KBaSeCl (P4/mmm)

The starting structure is a calculated one from the Alexandria database (agm005199209).

Structure relaxed by r2SCAN in the program VASP. Also run on that structure: the hybrid HSE06 (VASP).

Computing times, on virtual CPUs of a shared Intel Xeon server
Method | k-points | One run
r2SCAN (VASP) | 6×6×5 | not given
rSCAN (GPAW) | 6×6×5 | 88 s on 2 CPUs
rMS-RPBEl (VASP) | 6×6×5 | not given
M06-2X (VASP) | 4×4×3 | not given
HSE06 (VASP) | 4×4×3 | not given
HSE06+BSE (VASP) | 7×7×5 | not given
One run is the wall time to compute the 4-atom cell from scratch, at fixed geometry with those k-points, plus any analysis of its bands, orbitals and charges, which differs between methods. The time of a method with +BSE in its name includes its semilocal bands and screening, but not the run whose gap it borrows.

For the thermal conductivity, force constants were fitted to randomly displaced supercells, with k-meshes of their own, for the phonons' Boltzmann equation with three-phonon, four-phonon and isotope scattering. The crystal is perfect, ordered and at its 0 K volume, and conduction and scattering by electrons are left out. With r2SCAN or PBEsol, half of about 90 measured crystals came within a fifth and nine in ten within a factor of 2, not counting the softest and most anharmonic, for which no value is given. Where no program gave Born charges under r2SCAN, PBEsol's were used, which in eleven tests changed a value by up to 4%. A learned potential lacks long-range dipole forces, and is typically 10 to 25% from DFT.

The crystal is tetragonal (P4/mmm). Its primitive cell in JSON:
{"lattice_angstrom": [[4.6069, 0.0, 0.0], [0.0, 4.6069, 0.0], [0.0, 0.0, 6.4976]], "species": ["Cl", "K", "Se", "Ba"], "fractional": [[0.5, 0.5, 0.0], [0.0, 0.0, 0.0], [0.0, 0.0, 0.5], [0.5, 0.5, 0.5]]}

At 0 K, r2SCAN finds no imaginary vibration at the zone centre.

Method | Band gap (eV) | Formation energy (eV/atom) | Volume per atom (Å³) | Mean lattice thermal conductivity at 300 K (W/(m K))
r2SCAN | 2.74 | −2.257 | 34.48 | 3.76
HSE06 | 3.25 | n/a | n/a | n/a

In r2SCAN the gap is direct; the valence edge is mainly Se p; the conduction edge is mainly Ba d. M06-2X typically makes a semiconductor's gap 2.3 eV too wide. The hybrid M06-2X in the program VASP disagrees on the band gap, giving 5.32 eV. The machine-learned potential PET-OMAD-S disagrees on the mean lattice thermal conductivity at 300 K, giving 2.69 W/(m K). Excitons were added by the Bethe-Salpeter equation (HSE06+BSE, in VASP), on r2SCAN bands moved rigidly to the gap of HSE06. In tests, such excitons' binding energies lay 10 to 90% above those of published calculations. The ions are held still. In a polar crystal their screening weakens the real binding, at times severalfold if it is well under 1 eV. HSE06's gap is often 1 to 3 eV too narrow in a wide-gap crystal, and about 1 eV in a thin film, which puts the excitons too low by as much, and an index up to 15% too high. In HSE06+BSE, the lowest direct exciton's binding energy is 0.65 eV and the lowest bright exciton's energy is 2.60 eV. The binding energy counts from the smallest direct gap, and that exciton is bright.